Relaxed structures: Zr6RhBi2

In Zr6RhBi2, one Bi atom in 6 was replaced by Ge, Ag or Pb. All runs used one cell of 27 atoms, in which the atoms and the lattice relaxed.

Zr6RhBi2 (P-62m), relaxed in r2SCAN:
{"group": "P-62m", "cell": {"a": 7.98, "c": 3.682}, "sites": [["Bi", "2c", "1/3", "2/3", 0], ["Rh", "1b", 0, 0, 0.5], ["Zr", "3f", 0, 0.756, 0], ["Zr", "3g", 0, 0.3994, 0.5]]}

Zr6RhBi2 (started in P-62m), relaxed in PBEsol:
{"group": "P31m", "cell": {"a": 7.913, "c": 3.63}, "sites": [["Bi", "2b", "1/3", "2/3", 0.4999], ["Rh", "1a", 0, 0, 0.0001], ["Zr", "3c", 0, 0.2457, 0.5002], ["Zr", "3c", 0, 0.6018, 0.9998]]}

Zr6RhBi2 (started in P-62m), relaxed in r2SCAN+rVV10:
{"group": "P31m", "cell": {"a": 7.957, "c": 3.665}, "sites": [["Bi", "2b", "1/3", "2/3", 0.4999], ["Rh", "1a", 0, 0, 0.0001], ["Zr", "3c", 0, 0.2447, 0.5002], ["Zr", "3c", 0, 0.6003, 0.9998]]}

Zr6RhBi2 (started in P-62m), relaxed in HSE06:
{"group": "P31m", "cell": {"a": 7.953, "c": 3.664}, "sites": [["Bi", "2b", "1/3", "2/3", 0.4999], ["Rh", "1a", 0, 0, 0.0003], ["Zr", "3c", 0, 0.2435, 0.5003], ["Zr", "3c", 0, 0.6004, 0.9997]]}

Ge substituting for Bi in Zr6RhBi2 (P-62m), 1 in 6, relaxed in r2SCAN:
{"group": "R3", "cell": {"a": 13.724, "c": 11.011}, "sites": [["Bi", "3a", 0, 0, 0.4992], ["Bi", "3a", 0, 0, 0.8339], ["Bi", "9b", 0.0011, 0.3359, 0.1666], ["Ge", "3a", 0, 0, 0.1667], ["Rh", "9b", 0, 0.6664, 0.0002], ["Zr", "9b", 0.0798, 0.8341, 0.1651], ["Zr", "9b", 0.0803, 0.8285, 0.5001], ["Zr", "9b", 0.0809, 0.5843, 0.5015], ["Zr", "9b", 0.1927, 0.0632, 0.325], ["Zr", "9b", 0.1928, 0.0639, 0.0081], ["Zr", "9b", 0.1999, 0.0672, 0.6669]]}

Ge substituting for Bi in Zr6RhBi2 (P-62m), 1 in 6, relaxed in PBEsol:
{"group": "R3", "cell": {"a": 13.609, "c": 10.86}, "sites": [["Bi", "3a", 0, 0, 0.1672], ["Bi", "3a", 0, 0, 0.8326], ["Bi", "9b", 0.0012, 0.3358, 0.5], ["Ge", "3a", 0, 0, 0.5], ["Rh", "9b", 0.0005, 0.6667, 0.3335], ["Zr", "9b", 0.0801, 0.8352, 0.4986], ["Zr", "9b", 0.0808, 0.8295, 0.8338], ["Zr", "9b", 0.0813, 0.5837, 0.8342], ["Zr", "9b", 0.1929, 0.0636, 0.6586], ["Zr", "9b", 0.1931, 0.0644, 0.341], ["Zr", "9b", 0.2003, 0.068, 0.0003]]}

Ge substituting for Bi in Zr6RhBi2 (P-62m), 1 in 6, relaxed in r2SCAN+rVV10:
{"group": "R3", "cell": {"a": 13.684, "c": 10.962}, "sites": [["Bi", "3a", 0, 0, 0.4992], ["Bi", "3a", 0, 0, 0.8339], ["Bi", "9b", 0.0011, 0.3358, 0.1666], ["Ge", "3a", 0, 0, 0.1667], ["Rh", "9b", 0.0001, 0.6664, 0.0002], ["Zr", "9b", 0.08, 0.8344, 0.1651], ["Zr", "9b", 0.0806, 0.8289, 0.5002], ["Zr", "9b", 0.0811, 0.5841, 0.5014], ["Zr", "9b", 0.1928, 0.0632, 0.3253], ["Zr", "9b", 0.193, 0.0638, 0.0078], ["Zr", "9b", 0.1999, 0.0671, 0.6669]]}

Ge substituting for Bi in Zr6RhBi2 (P-62m), 1 in 6, relaxed in HSE06:
{"group": "R3", "cell": {"a": 13.684, "c": 10.95}, "sites": [["Bi", "3a", 0, 0, 0.1674], ["Bi", "3a", 0, 0, 0.8324], ["Bi", "9b", 0.0011, 0.3358, 0.4999], ["Ge", "3a", 0, 0, 0.5], ["Rh", "9b", 0.0006, 0.6669, 0.6668], ["Zr", "9b", 0.0798, 0.8336, 0.4984], ["Zr", "9b", 0.0803, 0.8284, 0.8331], ["Zr", "9b", 0.0809, 0.5845, 0.8352], ["Zr", "9b", 0.193, 0.0633, 0.6582], ["Zr", "9b", 0.1933, 0.064, 0.3416], ["Zr", "9b", 0.1996, 0.0669, 0.0001]]}

Ag substituting for Bi in Zr6RhBi2 (P-62m), 1 in 6, relaxed in r2SCAN:
{"group": "R3", "cell": {"a": 13.88, "c": 10.856}, "sites": [["Ag", "3a", 0, 0, 0.501], ["Bi", "3a", 0, 0, 0.1773], ["Bi", "3a", 0, 0, 0.8221], ["Bi", "9b", 0.001, 0.3375, 0.4999], ["Rh", "9b", 0.0001, 0.6671, 0.6666], ["Zr", "9b", 0.0805, 0.8298, 0.833], ["Zr", "9b", 0.0813, 0.8306, 0.1677], ["Zr", "9b", 0.0818, 0.8306, 0.4994], ["Zr", "9b", 0.1969, 0.0656, 0], ["Zr", "9b", 0.1989, 0.4642, 0.3247], ["Zr", "9b", 0.1995, 0.4647, 0.0085]]}

Ag substituting for Bi in Zr6RhBi2 (P-62m), 1 in 6, relaxed in PBEsol:
{"group": "R3", "cell": {"a": 13.752, "c": 10.716}, "sites": [["Ag", "3a", 0, 0, 0.501], ["Bi", "3a", 0, 0, 0.1764], ["Bi", "3a", 0, 0, 0.8229], ["Bi", "9b", 0.0009, 0.3372, 0.4999], ["Rh", "9b", 0, 0.6673, 0.6666], ["Zr", "9b", 0.081, 0.8306, 0.8333], ["Zr", "9b", 0.0819, 0.8315, 0.1675], ["Zr", "9b", 0.0822, 0.8324, 0.4994], ["Zr", "9b", 0.1977, 0.0667, 0.0002], ["Zr", "9b", 0.1997, 0.4643, 0.3254], ["Zr", "9b", 0.2005, 0.4649, 0.0076]]}

Ag substituting for Bi in Zr6RhBi2 (P-62m), 1 in 6, relaxed in r2SCAN+rVV10:
{"group": "R3", "cell": {"a": 13.835, "c": 10.812}, "sites": [["Ag", "3a", 0, 0, 0.5011], ["Bi", "3a", 0, 0, 0.1771], ["Bi", "3a", 0, 0, 0.8222], ["Bi", "9b", 0.001, 0.3373, 0.4999], ["Rh", "9b", 0.0001, 0.6672, 0.6666], ["Zr", "9b", 0.0807, 0.8302, 0.833], ["Zr", "9b", 0.0815, 0.831, 0.1678], ["Zr", "9b", 0.082, 0.8311, 0.4993], ["Zr", "9b", 0.1968, 0.0655, 0], ["Zr", "9b", 0.1991, 0.4645, 0.3249], ["Zr", "9b", 0.1997, 0.465, 0.0083]]}

Ag substituting for Bi in Zr6RhBi2 (P-62m), 1 in 6, relaxed in HSE06:
{"group": "R3", "cell": {"a": 13.856, "c": 10.787}, "sites": [["Ag", "3a", 0, 0, 0.1679], ["Bi", "3a", 0, 0, 0.4879], ["Bi", "3a", 0, 0, 0.8449], ["Bi", "9b", 0.0009, 0.3373, 0.1666], ["Rh", "9b", 0.0001, 0.6663, 0], ["Zr", "9b", 0.0807, 0.8298, 0.4993], ["Zr", "9b", 0.081, 0.585, 0.8328], ["Zr", "9b", 0.081, 0.8304, 0.8346], ["Zr", "9b", 0.1965, 0.0653, 0.6665], ["Zr", "9b", 0.1986, 0.4636, 0.9915], ["Zr", "9b", 0.1992, 0.4641, 0.6752]]}

Pb substituting for Bi in Zr6RhBi2 (P-62m), 1 in 6, relaxed in r2SCAN:
{"group": "R3", "cell": {"a": 13.82, "c": 11.045}, "sites": [["Bi", "3a", 0, 0, 0.4985], ["Bi", "3a", 0, 0, 0.8347], ["Bi", "9b", 0.0001, 0.3336, 0.1666], ["Pb", "3a", 0, 0, 0.1667], ["Rh", "9b", 0.0001, 0.6669, 0], ["Zr", "9b", 0.0808, 0.8297, 0.1666], ["Zr", "9b", 0.0813, 0.8293, 0.4998], ["Zr", "9b", 0.0813, 0.8295, 0.8336], ["Zr", "9b", 0.1996, 0.0669, 0.6667], ["Zr", "9b", 0.2001, 0.466, 0.9994], ["Zr", "9b", 0.2002, 0.4661, 0.6673]]}

Pb substituting for Bi in Zr6RhBi2 (P-62m), 1 in 6, relaxed in PBEsol:
{"group": "R3", "cell": {"a": 13.706, "c": 10.884}, "sites": [["Bi", "3a", 0, 0, 0.4985], ["Bi", "3a", 0, 0, 0.8348], ["Bi", "9b", 0.0001, 0.3336, 0.1666], ["Pb", "3a", 0, 0, 0.1666], ["Rh", "9b", 0.0001, "2/3", 0.6667], ["Zr", "9b", 0.0814, 0.8308, 0.1666], ["Zr", "9b", 0.0818, 0.8304, 0.4998], ["Zr", "9b", 0.0818, 0.8306, 0.8336], ["Zr", "9b", 0.1999, 0.0677, 0.6667], ["Zr", "9b", 0.2005, 0.4655, 0.9995], ["Zr", "9b", 0.2005, 0.4656, 0.6672]]}

Pb substituting for Bi in Zr6RhBi2 (P-62m), 1 in 6, relaxed in r2SCAN+rVV10:
{"group": "R3", "cell": {"a": 13.775, "c": 10.998}, "sites": [["Bi", "3a", 0, 0, 0.4985], ["Bi", "3a", 0, 0, 0.8347], ["Bi", "9b", 0.0001, 0.3335, 0.1666], ["Pb", "3a", 0, 0, 0.1667], ["Rh", "9b", 0.0001, 0.6669, 0.0001], ["Zr", "9b", 0.081, 0.8301, 0.1666], ["Zr", "9b", 0.0815, 0.8297, 0.4998], ["Zr", "9b", 0.0815, 0.8299, 0.8336], ["Zr", "9b", 0.1995, 0.0668, "2/3"], ["Zr", "9b", 0.2001, 0.4661, 0.9995], ["Zr", "9b", 0.2002, 0.4662, 0.6673]]}

Pb substituting for Bi in Zr6RhBi2 (P-62m), 1 in 6, relaxed in HSE06:
{"group": "R3", "cell": {"a": 13.774, "c": 10.989}, "sites": [["Bi", "3a", 0, 0, 0.4986], ["Bi", "3a", 0, 0, 0.8347], ["Bi", "9b", 0, 0.3335, 0.1666], ["Pb", "3a", 0, 0, 0.1667], ["Rh", "9b", 0.0002, 0.6665, 0.6667], ["Zr", "9b", 0.0807, 0.8293, 0.1666], ["Zr", "9b", 0.0811, 0.8292, 0.8336], ["Zr", "9b", 0.0812, 0.8291, 0.4997], ["Zr", "9b", 0.1995, 0.0668, 0.6666], ["Zr", "9b", 0.2001, 0.466, 0.9996], ["Zr", "9b", 0.2002, 0.4661, 0.6672]]}
